Relaxed structures: MgZn4O5

In MgZn4O5, one Zn atom in 20 (site 2 of 2) was replaced by Ni or Ag. All runs used one cell of 50 atoms, in which the atoms and the lattice relaxed.

MgZn4O5 (Immm), relaxed in r2SCAN+rVV10:
{"group": "Immm", "cell": {"a": 3.003, "b": 4.242, "c": 15.0}, "sites": [["Mg", "2a", 0, 0, 0], ["O", "2d", 0, 0.5, 0], ["O", "4j", 0, 0.5, 0.2003], ["O", "4j", 0, 0.5, 0.4022], ["Zn", "4i", 0, 0, 0.1991], ["Zn", "4i", 0, 0, 0.3999]]}

MgZn4O5 (Immm), relaxed in LC-ωPBE:
{"group": "Immm", "cell": {"a": 2.998, "b": 4.237, "c": 14.975}, "sites": [["Mg", "2a", 0, 0, 0], ["O", "2d", 0, 0.5, 0], ["O", "4j", 0, 0.5, 0.2002], ["O", "4j", 0, 0.5, 0.4017], ["Zn", "4i", 0, 0, 0.1992], ["Zn", "4i", 0, 0, 0.3999]]}

Ni substituting for Zn (site 2 of 2) in MgZn4O5 (Immm), 1 in 20, spin-polarized, relaxed in HSE06:
50
Lattice="-6.024 -4.2561 0 -4.518 2.128 7.5222 -4.518 2.128 -7.5222" pbc="T T T"
O -7.53 0 -7.52
Mg -4.518 2.128 -7.515
Zn -9.039 -0.003 -6.015
Zn -6.021 0.003 -6.015
O -10.542 -0.021 -4.51
O -7.53 0 -4.509
O -4.518 0.02 -4.51
Ni -4.518 2.128 -4.53
O -9.053 -2.128 -3.03
O -6.025 -2.126 -3.013
Zn -12.044 -0.005 -2.997
Zn -9.039 -0.005 -2.998
Zn -6.021 0.005 -2.998
Zn -3.016 0.004 -2.997
O -6.007 2.128 -3.03
Zn -7.53 -2.127 -1.503
Zn -4.518 -2.128 -1.502
O -13.553 -0.003 -1.468
O -10.543 0.001 -1.469
O -7.53 0 -1.472
O -4.517 -0.001 -1.469
O -1.507 0.003 -1.468
Zn -10.542 2.128 -1.502
Zn -7.53 2.127 -1.503
Zn -4.518 2.128 -1.509
O -9.034 -2.129 -0.002
O -6.023 -2.128 0
Mg -12.049 0 0.002
Mg -9.036 0 0
Mg -6.024 0 0
Mg -3.011 0 0.002
O -9.037 2.128 0
O -6.026 2.129 -0.002
Zn -7.527 -2.132 1.507
O -13.566 0 1.482
O -10.542 0 1.472
O -7.53 0 1.473
O -4.518 0 1.472
O -1.494 0 1.482
Zn -7.533 2.132 1.507
Zn -4.518 2.128 1.503
O -9.037 -2.128 3.014
Zn -12.055 0.001 2.995
Zn -9.037 0 2.994
Zn -6.023 0 2.994
Zn -3.005 -0.001 2.995
O -6.023 2.128 3.014
O -7.53 0 4.505
O -4.517 -0.002 4.509
Zn -4.518 2.128 4.528

Ni substituting for Zn (site 2 of 2) in MgZn4O5 (Immm), 1 in 20, spin-polarized, relaxed in PBEsol:
50
Lattice="-6.0188 -4.2511 0 -4.514 2.1255 7.5052 -4.514 2.1255 -7.5052" pbc="T T T"
O -7.523 0 -7.503
Mg -4.514 2.126 -7.492
Zn -9.032 -0.006 -5.995
Zn -6.015 0.006 -5.995
O -10.533 -0.024 -4.499
O -7.523 0 -4.499
O -4.514 0.024 -4.499
Ni -4.514 2.126 -4.521
O -9.05 -2.126 -3.028
O -6.021 -2.122 -3.006
Zn -12.032 -0.007 -2.991
Zn -9.033 -0.007 -2.993
Zn -6.014 0.007 -2.993
Zn -3.015 0.007 -2.991
O -9.026 2.122 -3.006
O -5.997 2.126 -3.028
Zn -7.522 -2.125 -1.503
O -13.541 -0.004 -1.47
O -10.533 0.002 -1.47
O -7.523 0 -1.475
O -4.514 -0.002 -1.47
O -1.506 0.004 -1.47
Zn -7.524 2.125 -1.503
Zn -4.514 2.126 -1.513
O -9.026 -2.127 -0.004
O -6.018 -2.125 0
Mg -12.037 0.001 0.002
Mg -9.028 0 0
Mg -6.019 0 0
Mg -3.01 -0.001 0.002
O -9.029 2.125 0
O -6.021 2.127 -0.004
Zn -7.519 -2.132 1.51
O -13.553 -0.001 1.486
O -10.532 0 1.475
O -7.523 0 1.476
O -4.515 0 1.475
O -1.494 0.001 1.486
Zn -7.528 2.132 1.51
Zn -4.514 2.126 1.504
O -9.03 -2.125 3.007
Zn -12.047 0.001 2.988
Zn -9.03 -0.001 2.987
Zn -6.017 0.001 2.987
Zn -3 -0.001 2.988
O -6.017 2.125 3.007
O -7.523 0 4.492
Zn -4.514 2.126 4.519
Zn -9.028 0 6.002
Zn -6.019 0 6.002

Ni substituting for Zn (site 2 of 2) in MgZn4O5 (Immm), 1 in 20, spin-polarized, relaxed in r2SCAN:
50
Lattice="-6.018 -4.2513 0 -4.5134 2.1256 7.5124 -4.5134 2.1256 -7.5124" pbc="T T T"
O -7.522 0 -7.511
Mg -4.513 2.126 -7.504
Zn -9.03 -0.004 -6.005
Zn -6.015 0.004 -6.005
O -10.532 -0.019 -4.504
O -7.522 0 -4.503
O -4.513 0.019 -4.504
Ni -4.513 2.126 -4.524
O -9.043 -2.126 -3.026
O -6.02 -2.123 -3.01
Zn -12.032 -0.005 -2.994
Zn -9.03 -0.005 -2.995
Zn -6.015 0.005 -2.995
Zn -3.013 0.005 -2.994
O -6.001 2.126 -3.026
Zn -7.522 -2.125 -1.503
Zn -4.513 -2.126 -1.503
O -13.54 -0.003 -1.468
O -10.532 0.001 -1.468
O -7.522 0 -1.471
O -4.513 -0.001 -1.468
O -1.505 0.003 -1.468
Zn -7.523 2.125 -1.503
Zn -4.513 2.126 -1.51
O -9.025 -2.127 -0.003
O -6.017 -2.125 0
Mg -12.036 0.001 0.002
Mg -9.027 0 0
Mg -6.018 0 0
Mg -3.009 -0.001 0.002
O -9.028 2.125 0
O -6.02 2.127 -0.003
Zn -7.519 -2.13 1.507
O -13.551 -0.001 1.481
O -10.531 0 1.471
O -7.522 0 1.473
O -4.514 0 1.471
O -1.494 0 1.481
Zn -7.526 2.13 1.507
Zn -4.513 2.126 1.503
O -9.028 -2.125 3.01
Zn -12.043 0.001 2.992
Zn -9.028 0 2.991
Zn -6.017 0 2.991
Zn -3.002 -0.001 2.992
O -6.017 2.125 3.01
O -7.522 0 4.498
O -4.512 -0.002 4.503
Zn -4.513 2.126 4.522
Zn -6.018 0 6.01

Ni substituting for Zn (site 2 of 2) in MgZn4O5 (Immm), 1 in 20, spin-polarized, relaxed in r2SCAN+rVV10:
50
Lattice="-6.0007 -4.2391 0 -4.5005 2.1195 7.4908 -4.5005 2.1195 -7.4908" pbc="T T T"
O -7.501 0 -7.489
Mg -4.501 2.12 -7.483
Zn -9.004 -0.004 -5.987
Zn -5.998 0.004 -5.987
O -10.501 -0.019 -4.49
O -7.501 0 -4.489
O -4.5 0.019 -4.49
Ni -4.501 2.12 -4.511
O -9.017 -2.12 -3.018
O -6.002 -2.117 -3.002
Zn -11.998 -0.005 -2.985
Zn -9.004 -0.005 -2.986
Zn -5.997 0.005 -2.986
Zn -3.004 0.005 -2.985
O -5.984 2.12 -3.018
Zn -7.501 -2.119 -1.5
Zn -4.5 -2.12 -1.499
O -13.501 -0.003 -1.463
O -10.502 0.001 -1.464
O -7.501 0 -1.467
O -4.5 -0.001 -1.464
O -1.501 0.003 -1.463
Zn -7.501 2.119 -1.5
Zn -4.501 2.12 -1.506
O -8.999 -2.121 -0.003
O -6 -2.119 0
Mg -12.002 0.001 0.002
Mg -9.001 0 0
Mg -6 0 0
Mg -3 -0.001 0.002
O -9.001 2.119 0
O -6.002 2.121 -0.003
Zn -7.497 -2.124 1.503
O -13.512 -0.001 1.476
O -10.501 0 1.467
O -7.501 0 1.468
O -4.501 0 1.467
O -1.49 0 1.476
Zn -7.504 2.124 1.503
Zn -4.501 2.12 1.499
O -9.002 -2.119 3.002
Zn -12.009 0.001 2.983
Zn -9.002 0 2.982
Zn -5.999 0 2.982
Zn -2.993 -0.001 2.983
O -5.999 2.119 3.002
O -7.501 0 4.485
O -4.499 -0.002 4.489
Zn -4.501 2.12 4.509
Zn -6.001 0 5.992

Ni substituting for Zn (site 2 of 2) in MgZn4O5 (Immm), 1 in 20, spin-polarized, relaxed in LC-ωPBE:
50
Lattice="-5.9909 -4.2347 0 -4.4934 2.1176 7.4793 -4.4934 2.1176 -7.4793" pbc="T T T"
O -7.489 0 -7.478
Mg -4.493 2.118 -7.472
Zn -8.989 -0.003 -5.978
Zn -5.988 0.004 -5.978
O -10.484 -0.02 -4.485
O -7.489 0 -4.484
O -4.493 0.02 -4.485
Ni -4.493 2.118 -4.502
O -9.002 -2.117 -3.011
O -5.992 -2.115 -2.996
Zn -11.978 -0.004 -2.982
Zn -8.99 -0.005 -2.983
Zn -5.988 0.005 -2.983
Zn -2.999 0.005 -2.982
O -5.975 2.118 -3.011
Zn -7.488 -2.117 -1.497
Zn -4.493 -2.117 -1.497
O -13.479 -0.002 -1.469
O -10.485 0.002 -1.469
O -7.489 0 -1.472
O -4.493 -0.001 -1.469
O -1.499 0.003 -1.469
Zn -7.49 2.117 -1.497
Zn -4.493 2.118 -1.504
O -8.985 -2.118 -0.003
O -5.99 -2.117 0
Mg -11.983 0.001 0.002
Mg -8.987 0 0
Mg -5.991 0 0
Mg -2.995 0 0.002
O -8.987 2.117 0
O -5.993 2.119 -0.003
Zn -7.485 -2.121 1.501
O -13.491 0 1.482
O -10.484 0.001 1.472
O -7.489 0 1.473
O -4.494 0 1.472
O -1.487 0.001 1.482
Zn -7.492 2.121 1.501
Zn -4.493 2.118 1.497
O -8.988 -2.117 2.996
Zn -11.989 0.001 2.98
Zn -8.988 0 2.98
Zn -5.99 0.001 2.98
Zn -2.988 -0.001 2.98
O -5.99 2.117 2.996
O -7.489 0 4.479
O -4.492 -0.002 4.484
Zn -4.493 2.118 4.5
Zn -5.992 0 5.983

Ag substituting for Zn (site 2 of 2) in MgZn4O5 (Immm), 1 in 20, spin-polarized, relaxed in HSE06:
50
Lattice="-6.0774 -4.2417 0 -4.558 2.1207 7.5954 -4.558 2.1207 -7.5954" pbc="T T T"
Zn -6.095 0.007 -6.104
O -7.597 0 -4.552
Ag -4.558 2.121 -4.558
Zn -12.179 -0.006 -3.012
Zn -9.096 0 -2.998
Zn -6.097 -0.001 -2.998
Zn -3.014 0.005 -3.012
O -9.001 -2.114 -2.926
O -6.192 2.114 -2.926
Zn -7.57 -2.123 -1.484
O -10.632 -0.003 -1.491
O -7.597 0 -1.451
O -4.561 0.003 -1.491
Zn -7.623 2.123 -1.484
Zn -4.558 2.121 -1.505
O -9.136 -2.115 0.021
O -6.088 -2.127 0.005
Mg -12.13 0 -0.028
Mg -9.111 -0.001 0.011
Mg -6.082 0.001 0.011
Mg -3.063 -0.001 -0.028
O -9.105 2.126 0.005
O -6.057 2.115 0.021
O -13.574 0.013 1.387
O -1.619 -0.013 1.387
Zn -7.621 -2.135 1.503
Zn -4.54 -2.128 1.491
O -10.609 0.023 1.485
O -7.597 0 1.498
O -4.584 -0.023 1.485
Zn -7.572 2.134 1.503
Zn -4.558 2.121 1.513
O -9.119 -2.142 3.039
O -6.09 -2.107 3.047
Zn -12.135 0.009 3.021
Zn -9.111 -0.02 3.02
Zn -6.083 0.019 3.02
Zn -3.058 -0.009 3.021
O -9.103 2.107 3.047
O -6.075 2.142 3.039
O -10.599 0.012 4.539
O -7.597 0 4.531
O -4.594 -0.013 4.539
Zn -4.558 2.121 4.571
O -9.128 -2.107 6.093
Zn -9.113 -0.001 6.064
Zn -6.08 0.001 6.064
O -6.065 2.107 6.093
O -7.597 0 7.555
Mg -4.558 2.121 7.588

Ag substituting for Zn (site 2 of 2) in MgZn4O5 (Immm), 1 in 20, spin-polarized, relaxed in PBEsol:
50
Lattice="-6.073 -4.2365 0 -4.5545 2.1179 7.5788 -4.5545 2.1179 -7.5788" pbc="T T T"
Mg -4.555 2.118 -7.576
Zn -9.092 -0.01 -6.081
Zn -6.09 0.009 -6.081
O -7.591 0 -4.54
Ag -4.555 2.118 -4.538
Zn -12.165 -0.006 -3.01
Zn -9.09 0 -2.996
Zn -6.092 -0.001 -2.996
Zn -3.017 0.006 -3.01
O -8.978 -2.114 -2.909
O -6.204 2.113 -2.909
Zn -7.556 -2.122 -1.478
O -10.62 -0.004 -1.498
O -7.591 0 -1.455
O -4.562 0.003 -1.498
Zn -7.626 2.122 -1.478
Zn -4.555 2.118 -1.514
O -9.131 -2.113 0.021
O -6.084 -2.124 0.005
Mg -12.116 -0.001 -0.034
Mg -9.104 -0.004 0.01
Mg -6.078 0.003 0.01
Mg -3.066 0 -0.034
O -9.098 2.123 0.005
O -6.051 2.113 0.021
O -13.557 0.014 1.385
O -1.625 -0.014 1.385
Zn -7.611 -2.135 1.508
O -10.604 0.023 1.484
O -7.591 0 1.497
O -4.578 -0.023 1.484
Zn -7.571 2.134 1.508
Zn -4.555 2.118 1.51
O -9.111 -2.135 3.031
O -6.084 -2.068 3.042
Zn -12.133 0.007 3.011
Zn -9.106 -0.024 3.012
Zn -6.076 0.023 3.012
Zn -3.049 -0.007 3.011
O -9.098 2.067 3.042
O -6.071 2.134 3.031
O -10.592 0.008 4.529
O -7.591 0 4.526
O -4.59 -0.008 4.529
Zn -4.555 2.118 4.564
Zn -9.105 -0.003 6.046
Zn -6.077 0.002 6.046
O -9.121 -2.105 6.076
O -6.061 2.104 6.076
O -7.591 0 7.536

Ag substituting for Zn (site 2 of 2) in MgZn4O5 (Immm), 1 in 20, spin-polarized, relaxed in r2SCAN:
50
Lattice="-6.0723 -4.2365 0 -4.5541 2.1181 7.5875 -4.5541 2.1181 -7.5875" pbc="T T T"
Zn -9.091 -0.009 -6.094
Zn -6.089 0.008 -6.094
O -7.59 0 -4.547
Ag -4.554 2.118 -4.546
Zn -12.166 -0.006 -3.011
Zn -9.089 0.001 -2.998
Zn -6.092 -0.001 -2.998
Zn -3.014 0.005 -3.011
O -8.982 -2.113 -2.915
O -6.198 2.113 -2.915
Zn -7.559 -2.121 -1.48
O -10.621 -0.004 -1.493
O -7.59 0 -1.452
O -4.56 0.003 -1.493
Zn -7.621 2.121 -1.48
Zn -4.554 2.118 -1.508
O -9.128 -2.113 0.02
O -6.083 -2.124 0.005
Mg -12.117 0 -0.032
Mg -9.104 -0.003 0.01
Mg -6.077 0.002 0.01
Mg -3.063 0 -0.032
O -9.098 2.124 0.005
O -6.052 2.112 0.02
O -13.558 0.013 1.382
O -1.622 -0.013 1.382
Zn -7.612 -2.134 1.505
O -10.603 0.021 1.482
O -7.59 0 1.494
O -4.578 -0.021 1.482
Zn -7.569 2.133 1.505
Zn -4.554 2.118 1.51
O -9.109 -2.136 3.035
O -6.083 -2.069 3.046
Zn -12.128 0.007 3.016
Zn -9.104 -0.022 3.017
Zn -6.077 0.022 3.017
Zn -3.053 -0.008 3.016
O -9.098 2.069 3.046
O -6.071 2.135 3.035
O -10.592 0.008 4.535
O -7.59 0 4.531
O -4.588 -0.008 4.535
Zn -4.554 2.118 4.567
O -9.12 -2.105 6.087
Zn -9.104 -0.002 6.056
Zn -6.076 0.002 6.056
O -6.061 2.104 6.087
O -7.59 0 7.546
Mg -4.554 2.118 7.583

Ag substituting for Zn (site 2 of 2) in MgZn4O5 (Immm), 1 in 20, spin-polarized, relaxed in r2SCAN+rVV10:
50
Lattice="-6.053 -4.2254 0 -4.5396 2.1125 7.5633 -4.5396 2.1125 -7.5633" pbc="T T T"
Zn -9.062 -0.009 -6.073
Zn -6.07 0.008 -6.073
O -7.566 0 -4.532
Ag -4.54 2.112 -4.531
Zn -12.126 -0.005 -3.002
Zn -9.059 0 -2.99
Zn -6.073 -0.001 -2.99
Zn -3.006 0.005 -3.002
O -8.954 -2.109 -2.907
O -6.178 2.108 -2.907
Zn -7.533 -2.116 -1.475
O -10.586 -0.003 -1.49
O -4.546 0.002 -1.49
Zn -7.599 2.116 -1.475
Zn -4.54 2.112 -1.506
O -7.566 0 -1.448
O -9.099 -2.107 0.018
O -6.062 -2.118 0.007
Mg -12.078 -0.001 -0.032
Mg -9.075 -0.003 0.009
Mg -6.057 0.003 0.009
Mg -3.054 0.001 -0.032
O -9.071 2.117 0.007
O -6.033 2.107 0.018
O -13.514 0.011 1.378
O -1.618 -0.011 1.378
Zn -7.587 -2.127 1.501
O -10.57 0.018 1.477
O -7.566 0 1.488
O -4.562 -0.019 1.477
Zn -7.546 2.127 1.501
Zn -4.54 2.112 1.506
O -9.079 -2.129 3.026
O -6.061 -2.065 3.037
Zn -12.091 0.006 3.007
Zn -9.075 -0.024 3.006
Zn -6.057 0.023 3.006
Zn -3.041 -0.007 3.007
O -9.071 2.064 3.037
O -6.053 2.128 3.026
O -10.56 0.006 4.521
O -7.566 0 4.517
O -4.572 -0.007 4.521
Zn -4.54 2.112 4.554
Zn -9.076 -0.003 6.037
Zn -6.057 0.002 6.037
O -9.091 -2.099 6.069
O -6.041 2.099 6.069
O -7.566 0 7.524
Mg -4.54 2.112 7.562

Ag substituting for Zn (site 2 of 2) in MgZn4O5 (Immm), 1 in 20, spin-polarized, relaxed in LC-ωPBE:
50
Lattice="-6.0426 -4.2216 0 -4.5321 2.111 7.5495 -4.5321 2.111 -7.5495" pbc="T T T"
Zn -6.061 0.006 -6.065
O -7.553 0 -4.526
Ag -4.532 2.111 -4.529
Zn -12.109 -0.004 -2.996
Zn -9.043 0.001 -2.981
Zn -6.064 -0.001 -2.981
Zn -2.997 0.004 -2.996
O -8.953 -2.103 -2.912
O -6.154 2.103 -2.912
Zn -7.527 -2.114 -1.478
O -10.572 -0.004 -1.492
O -7.553 0 -1.451
O -4.534 0.005 -1.492
Zn -7.58 2.114 -1.478
Zn -4.532 2.111 -1.497
O -9.084 -2.105 0.023
O -6.053 -2.116 0.005
Mg -12.062 0 -0.028
Mg -9.06 0 0.01
Mg -6.047 0.001 0.01
Mg -3.045 0 -0.028
O -9.054 2.116 0.005
O -6.023 2.105 0.023
O -13.5 0.014 1.391
O -1.607 -0.013 1.391
Zn -7.578 -2.122 1.496
Zn -4.514 -2.116 1.485
O -10.55 0.025 1.485
O -7.553 0 1.498
O -4.557 -0.024 1.485
Zn -7.528 2.123 1.496
Zn -4.532 2.111 1.508
O -9.068 -2.133 3.021
O -6.056 -2.111 3.026
Zn -12.064 0.009 3.005
Zn -9.058 -0.016 3.005
Zn -6.048 0.017 3.005
Zn -3.043 -0.008 3.005
O -9.051 2.112 3.026
O -6.039 2.133 3.021
O -10.538 0.015 4.513
O -7.553 0 4.503
O -4.569 -0.015 4.513
Zn -4.532 2.111 4.54
O -9.076 -2.097 6.048
Zn -9.061 -0.001 6.025
Zn -6.046 0.001 6.025
O -6.031 2.098 6.048
O -7.553 0 7.508
Mg -4.532 2.111 7.54
